Relaxed structures: NdSbTe

Films of NdSbTe were cut with (001), (100) or (101) faces. Each has the bulk's composition, and bare surfaces. The in-plane lattice was held at the bulk's, and all atoms relaxed.

NdSbTe (P4/nmm), spin-polarized, relaxed in PBEsol (VASP):
{"group": "P4/nmm", "origin": 2, "cell": {"a": 4.311, "c": 9.163}, "sites": [["Nd", "2c", 0.25, 0.25, 0.7209], ["Sb", "2a", 0.25, 0.75, 0], ["Te", "2c", 0.25, 0.25, 0.3669]]}

NdSbTe (P4/nmm), spin-polarized, relaxed in r2SCAN (VASP):
{"group": "P4/nmm", "origin": 2, "cell": {"a": 4.36, "c": 9.478}, "sites": [["Nd", "2c", 0.25, 0.25, 0.7201], ["Sb", "2a", 0.25, 0.75, 0], ["Te", "2c", 0.25, 0.25, 0.371]]}

The (001) surface of NdSbTe (P4/nmm), 9.2 Å film, spin-polarized, relaxed in PBEsol (VASP):
6
Lattice="4.3102 0 0 0 4.3102 0 0 0 19.726" pbc="T T F"
Te 2.155 0 6.442
Nd 0 2.155 7.317
Sb 0 0 9.863
Sb 2.155 2.155 9.863
Nd 2.155 0 12.409
Te 0 2.155 13.284

The (001) surface of NdSbTe (P4/nmm), 9.2 Å film, spin-polarized, relaxed in r2SCAN (VASP):
6
Lattice="4.3602 0 0 0 4.3602 0 0 0 19.726" pbc="T T F"
Te 2.18 0 6.264
Nd 0 2.18 7.231
Sb 0 0 9.863
Sb 2.18 2.18 9.863
Nd 2.18 0 12.495
Te 0 2.18 13.462
